Relaxed structures: Sc2CrPt9

In Sc2CrPt9, every Pt atom was replaced by Ni, Ir or Au. Each began in the structure of Sc2CrPt9, and the atoms and the lattice relaxed within its symmetry.

Sc2CrPt9 (P4/mmm), spin-polarized, relaxed in PBEsol (VASP):
{"group": "P4/mmm", "cell": {"a": 3.92, "c": 11.784}, "sites": [["Cr", "1a", 0, 0, 0], ["Pt", "1c", 0.5, 0.5, 0], ["Pt", "2e", 0, 0.5, 0.5], ["Pt", "2h", 0.5, 0.5, 0.3305], ["Pt", "4i", 0, 0.5, 0.1605], ["Sc", "2g", 0, 0, 0.3321]]}

Sc2CrIr9 (P4/mmm), spin-polarized, relaxed in PBEsol (VASP):
{"group": "P4/mmm", "cell": {"a": 3.846, "c": 11.633}, "sites": [["Cr", "1a", 0, 0, 0], ["Ir", "1c", 0.5, 0.5, 0], ["Ir", "2e", 0, 0.5, 0.5], ["Ir", "2h", 0.5, 0.5, 0.329], ["Ir", "4i", 0, 0.5, 0.1553], ["Sc", "2g", 0, 0, 0.3326]]}

Sc2CrAu9 (P4/mmm), spin-polarized, relaxed in PBEsol (VASP):
{"group": "P4/mmm", "cell": {"a": 4.127, "c": 12.211}, "sites": [["Au", "1c", 0.5, 0.5, 0], ["Au", "2e", 0, 0.5, 0.5], ["Au", "2h", 0.5, 0.5, 0.331], ["Au", "4i", 0, 0.5, 0.1632], ["Cr", "1a", 0, 0, 0], ["Sc", "2g", 0, 0, 0.3285]]}

Sc2CrNi9 (P4/mmm), held on the lattice of Sc2CrPt9, spin-polarized, relaxed in r2SCAN (VASP):
{"group": "P4/mmm", "cell": {"a": 3.956, "c": 11.894}, "sites": [["Cr", "1a", 0, 0, 0], ["Ni", "1c", 0.5, 0.5, 0], ["Ni", "2e", 0, 0.5, 0.5], ["Ni", "2h", 0.5, 0.5, 0.3326], ["Ni", "4i", 0, 0.5, 0.1549], ["Sc", "2g", 0, 0, 0.3282]]}

Sc2CrNi9 (P4/mmm), held on the lattice of Sc2CrPt9, spin-polarized, relaxed in PBEsol (VASP):
{"group": "P4/mmm", "cell": {"a": 3.92, "c": 11.784}, "sites": [["Cr", "1a", 0, 0, 0], ["Ni", "1c", 0.5, 0.5, 0], ["Ni", "2e", 0, 0.5, 0.5], ["Ni", "2h", 0.5, 0.5, 0.3271], ["Ni", "4i", 0, 0.5, 0.1435], ["Sc", "2g", 0, 0, 0.3302]]}
